Relaxed structures: TaHf4C2N3

Biaxial strain was applied to TaHf4C2N3 in the (0001) plane. Positive strain is tensile. Indices refer to the conventional cell of the ordered crystal (R-3m). The atoms and the rest of the lattice relaxed, so that the only stress is the imposed one.

TaHf4C2N3 (R-3m), relaxed in PBEsol (VASP):
{"group": "R-3m", "cell": {"a": 3.188, "c": 38.938}, "sites": [["C", "6c", 0, 0, 0.3007], ["Hf", "6c", 0, 0, 0.1995], ["Hf", "6c", 0, 0, 0.3988], ["N", "3b", 0, 0, 0.5], ["N", "6c", 0, 0, 0.1005], ["Ta", "3a", 0, 0, 0]]}

TaHf4C2N3 (R-3m), +0.8% biaxial strain in the (0001) plane, relaxed in PBEsol (VASP):
{"group": "R-3m", "cell": {"a": 3.213, "c": 38.691}, "sites": [["C", "6c", 0, 0, 0.3006], ["Hf", "6c", 0, 0, 0.1994], ["Hf", "6c", 0, 0, 0.3988], ["N", "3b", 0, 0, 0.5], ["N", "6c", 0, 0, 0.1005], ["Ta", "3a", 0, 0, 0]]}

TaHf4C2N3 (R-3m), +1.6% biaxial strain in the (0001) plane, relaxed in PBEsol (VASP):
{"group": "R-3m", "cell": {"a": 3.239, "c": 38.464}, "sites": [["C", "6c", 0, 0, 0.3006], ["Hf", "6c", 0, 0, 0.1994], ["Hf", "6c", 0, 0, 0.3987], ["N", "3b", 0, 0, 0.5], ["N", "6c", 0, 0, 0.1006], ["Ta", "3a", 0, 0, 0]]}

TaHf4C2N3 (R-3m), +2.4% biaxial strain in the (0001) plane, relaxed in PBEsol (VASP):
{"group": "R-3m", "cell": {"a": 3.264, "c": 38.249}, "sites": [["C", "6c", 0, 0, 0.3005], ["Hf", "6c", 0, 0, 0.1993], ["Hf", "6c", 0, 0, 0.3986], ["N", "3b", 0, 0, 0.5], ["N", "6c", 0, 0, 0.1006], ["Ta", "3a", 0, 0, 0]]}

TaHf4C2N3 (R-3m), +2.4% biaxial strain in the (0001) plane, other dimensions held, relaxed in PBEsol (VASP):
{"group": "R-3m", "cell": {"a": 3.264, "c": 38.938}, "sites": [["C", "6c", 0, 0, 0.3006], ["Hf", "6c", 0, 0, 0.1993], ["Hf", "6c", 0, 0, 0.3984], ["N", "3b", 0, 0, 0.5], ["N", "6c", 0, 0, 0.1006], ["Ta", "3a", 0, 0, 0]]}
